V2Mo2Al3 (R-3m)

The starting structure is a calculated one from the Alexandria database (agm005559468).

Our DFT code relaxed the cell in r2SCAN, with our DFT code's soft PAW datasets, plane waves to 500 eV, Gaussian smearing of 0.1 eV. That geometry also served for the hybrid HSE06 (our DFT code). A copy was also relaxed with PBEsol (our DFT code) and the machine-learned potential PET-OMAD-S.

Computing times, on virtual CPUs of a shared AMD EPYC server
Method | k-points | One run
r2SCAN (our DFT code) | 10×10×10 | 50 s on 1 CPU
r2SCAN (GPAW) | 10×10×10 | not given
PBEsol (our DFT code) | 10×10×10 | 31 s on 1 CPU
r2SCAN (our DFT code, second run) | 10×10×10 | 37 s on 1 CPU
r2SCAN-L (VASP) | 10×10×10 | not given
SCAN+rVV10 (VASP) | 10×10×10 | not given
HSE06 (our DFT code) | 10×10×10 | 33 s on 12 CPUs
PET-OMAD-S | n/a | under 1 s on 1 CPU
One run is the wall time to compute the 7-atom cell from scratch, at fixed geometry with those k-points, plus any analysis of its bands, orbitals and charges, which differs between methods.

HSE06 tends to make a metal's bands too wide and its moments too large, so a GGA is often nearer to measurement. The density of states is a broadened average over interpolated bands, and can be 20% or more from the value at the Fermi level itself.

Property | Method and value
Formation energy (eV/atom) | r2SCAN gives −0.244, PBEsol gives −0.186, PET-OMAD-S gives −0.146
Volume per atom (Å³) | r2SCAN gives 14.45, PBEsol gives 14.24, PET-OMAD-S gives 14.26
Bulk modulus (GPa) | PBEsol gives 182, PET-OMAD-S gives 171
Density of states at E_F (states/eV per atom) | r2SCAN gives 0.75, HSE06 gives 0.59, PBEsol gives 0.71
Shear modulus (GPa) | PBEsol gives 60, PET-OMAD-S gives 52
Debye temperature from elasticity (K) | PBEsol gives 429, PET-OMAD-S gives 399

It has no band gap in r2SCAN, and the states at the Fermi level are mainly V d and Mo d. It has none in HSE06 either.

At 0 K, PBEsol finds no imaginary vibration at the zone centre.

The crystal is trigonal (R-3m). Its primitive cell in JSON:
{"lattice_angstrom": [[2.1711, 3.7605, 0.0], [-2.1711, 3.7605, 0.0], [0.0, -2.507, 6.1947]], "species": ["Al", "Al", "Al", "V", "V", "Mo", "Mo"], "fractional": [[0.0, 0.0, 0.0], [0.1447, 0.1447, 0.4341], [0.8553, 0.8553, 0.5659], [0.2861, 0.2861, 0.8582], [0.7139, 0.7139, 0.1418], [0.4238, 0.4238, 0.2714], [0.5762, 0.5762, 0.7286]]}